Relaxed structures: ZrTiSe3Te

One point defect at a time was put into ZrTiSe3Te: Te-on-Ti antisite; Te vacancy. The perfect cell has 54 atoms. Its lattice was held, and the atoms relaxed.

ZrTiSe3Te (P3m1), relaxed in r2SCAN+D3(BJ):
{"group": "P3m1", "cell": {"a": 3.723, "c": 12.55}, "sites": [["Se", "1b", "1/3", "2/3", 0.3793], ["Se", "1b", "1/3", "2/3", 0.8739], ["Se", "1c", "2/3", "1/3", 0.6337], ["Te", "1c", "2/3", "1/3", 0.1246], ["Ti", "1a", 0, 0, 0.9819], ["Zr", "1a", 0, 0, 0.5065]]}

ZrTiSe3Te (P3m1), relaxed in rVV10:
{"group": "P3m1", "cell": {"a": 3.763, "c": 12.6}, "sites": [["Se", "1b", "1/3", "2/3", 0.1277], ["Se", "1b", "1/3", "2/3", 0.6227], ["Se", "1c", "2/3", "1/3", 0.3644], ["Te", "1c", "2/3", "1/3", 0.8731], ["Ti", "1a", 0, 0, 0.0184], ["Zr", "1a", 0, 0, 0.4936]]}

A neutral Te-on-Ti antisite in ZrTiSe3Te (P3m1), 54-atom cell, relaxed in r2SCAN+D3(BJ):
{"group": "R3m", "cell": {"a": 11.17, "c": 37.65}, "sites": [["Se", "9b", 0.0962, 0.5481, 0.6242], ["Se", "9b", 0.1088, 0.2176, 0.29], ["Se", "9b", 0.1107, 0.2214, 0.7934], ["Se", "9b", 0.1108, 0.5554, 0.793], ["Se", "9b", 0.1109, 0.5554, 0.1263], ["Se", "9b", 0.111, 0.5555, 0.2907], ["Se", "9b", 0.2219, 0.1109, 0.5445], ["Se", "9b", 0.2219, 0.4438, 0.5448], ["Se", "9b", 0.2221, 0.111, 0.2112], ["Te", "3a", 0, 0, 0.0038], ["Te", "9b", 0.2105, 0.421, 0.7098], ["Te", "9b", 0.2209, 0.1104, 0.7078], ["Te", "9b", 0.2218, 0.1109, 0.3748], ["Ti", "3a", 0, 0, 0.328], ["Ti", "3a", 0, 0, 0.6593], ["Ti", "18c", 0.003, 0.3408, 0.9928], ["Zr", "3a", 0, 0, 0.1686], ["Zr", "3a", 0, 0, 0.502], ["Zr", "3a", 0, 0, 0.8362], ["Zr", "18c", 0.0001, 0.3332, 0.5022]]}

A neutral Te-on-Ti antisite in ZrTiSe3Te (P3m1), 54-atom cell, relaxed in rVV10:
{"group": "R3m", "cell": {"a": 11.288, "c": 37.8}, "sites": [["Se", "9b", 0.1102, 0.5551, 0.7878], ["Se", "9b", 0.1109, 0.2218, 0.4549], ["Se", "9b", 0.111, 0.222, 0.7883], ["Se", "9b", 0.214, 0.428, 0.7099], ["Se", "9b", 0.2172, 0.1086, 0.7107], ["Se", "9b", 0.221, 0.1105, 0.2071], ["Se", "9b", 0.222, 0.444, 0.541], ["Se", "9b", 0.222, 0.444, 0.0433], ["Se", "9b", 0.2221, 0.4441, 0.2077], ["Te", "3a", 0, 0, 0.9946], ["Te", "9b", 0.0843, 0.5421, 0.6224], ["Te", "9b", 0.1105, 0.221, 0.2916], ["Te", "9b", 0.111, 0.222, 0.6245], ["Ti", "3a", 0, 0, 0.3409], ["Ti", "3a", 0, 0, 0.672], ["Ti", "18c", 0.0076, 0.3368, 0.3408], ["Zr", "3a", 0, 0, 0.1635], ["Zr", "3a", 0, 0, 0.4981], ["Zr", "3a", 0, 0, 0.8315], ["Zr", "18c", 0.0002, 0.3335, 0.1645]]}

A neutral Te vacancy in ZrTiSe3Te (P3m1), 54-atom cell, relaxed in r2SCAN+D3(BJ):
{"group": "R3m", "cell": {"a": 11.17, "c": 37.65}, "sites": [["Se", "3a", 0, 0, 0.0999], ["Se", "3a", 0, 0, 0.4331], ["Se", "3a", 0, 0, 0.7662], ["Se", "9b", 0.2101, 0.1051, 0.8449], ["Se", "9b", 0.2138, 0.1069, 0.5169], ["Se", "9b", 0.222, 0.4439, 0.8471], ["Se", "9b", 0.222, 0.111, 0.015], ["Se", "9b", 0.222, 0.111, 0.6816], ["Se", "9b", 0.2221, 0.4441, 0.0149], ["Se", "18c", 0, 0.3333, 0.4332], ["Te", "3a", 0, 0, 0.2643], ["Te", "3a", 0, 0, 0.9321], ["Te", "18c", 0.0014, 0.3283, 0.5973], ["Ti", "9b", 0.0817, 0.5409, 0.2132], ["Ti", "9b", 0.1097, 0.2195, 0.2165], ["Ti", "9b", 0.11, 0.555, 0.5524], ["Zr", "9b", 0.1107, 0.5553, 0.3907], ["Zr", "9b", 0.1111, 0.2221, 0.3907], ["Zr", "9b", 0.1111, 0.2222, 0.0575]]}

A neutral Te vacancy in ZrTiSe3Te (P3m1), 54-atom cell, relaxed in rVV10:
{"group": "R3m", "cell": {"a": 11.288, "c": 37.8}, "sites": [["Se", "3a", 0, 0, 0.2333], ["Se", "3a", 0, 0, 0.5663], ["Se", "3a", 0, 0, 0.8995], ["Se", "9b", 0.1051, 0.2102, 0.1556], ["Se", "9b", 0.107, 0.2141, 0.4837], ["Se", "9b", 0.1106, 0.5553, 0.4868], ["Se", "9b", 0.1108, 0.5554, 0.3191], ["Se", "9b", 0.111, 0.2219, 0.9857], ["Se", "9b", 0.111, 0.222, 0.3191], ["Se", "18c", 0.0001, 0.3334, 0.2329], ["Te", "3a", 0, 0, 0.0671], ["Te", "3a", 0, 0, 0.735], ["Te", "18c", 0.0068, 0.3387, 0.0687], ["Ti", "9b", 0.2077, 0.4154, 0.1202], ["Ti", "9b", 0.2193, 0.1096, 0.7837], ["Ti", "9b", 0.2215, 0.443, 0.7807], ["Zr", "9b", 0.222, 0.444, 0.9427], ["Zr", "9b", 0.2221, 0.1111, 0.6093], ["Zr", "9b", 0.2222, 0.4444, 0.6092]]}
